WCo4Ni3 (P-4m2)

This crystal was derived from MnCo4Ni3 (P-4m2; itself made from Ni3Fe by substitution) by replacing Mn by W.

How was it computed?
Structure relaxed by PBEsol in the program VASP. Relaxed separately: the machine-learned potential PET-OMat-S.

Computing times, on virtual CPUs of a shared server
Method | k-points | One run
PBEsol (VASP) | 11×11×6 | 2.2 min on 6 CPUs
PET-OMat-S | n/a | under 1 s on 1 CPU
One run is the wall time to compute the 8-atom cell from scratch, at fixed geometry with those k-points, plus any analysis of its bands, orbitals and charges, which differs between methods.

The density of states is a broadened average over interpolated bands, and can be 20% or more from the value at the Fermi level itself. Bulk WCo4Ni3 was computed with parallel spins. At its relaxed geometry under PBEsol, one antiparallel start ends within 15 meV per magnetic atom, so the true order is left open.

What does the calculation predict?
Formation energy (eV/atom): PBEsol gives −0.009, PET-OMat-S gives 0.010
Spin moment per atom (μB): PBEsol gives 0.68
Volume per atom (Å³): PBEsol gives 10.90, PET-OMat-S gives 11.36
Bulk modulus (GPa): PET-OMat-S gives 207
Density of states at E_F (states/eV per atom): PBEsol gives 0.91

It has no band gap in PBEsol, and the states at the Fermi level are mainly Co d and Ni d.

What is known of its stability?
At 0 K, PET-OMat-S finds no imaginary vibration in a supercell of 32 atoms.

Where are the atoms?
The crystal is tetragonal (P-4m2). Its primitive cell in fractional coordinates:
a, b, c = 3.543, 3.543, 6.946 Å; α, β, γ = 90°, 90°, 90°
W 0 0 0.5
Co 0 0 0
Co 0.5 0.5 0
Co 0 0.5 0.2437
Co 0.5 0 0.7563
Ni 0.5 0 0.2431
Ni 0.5 0.5 0.5
Ni 0 0.5 0.7569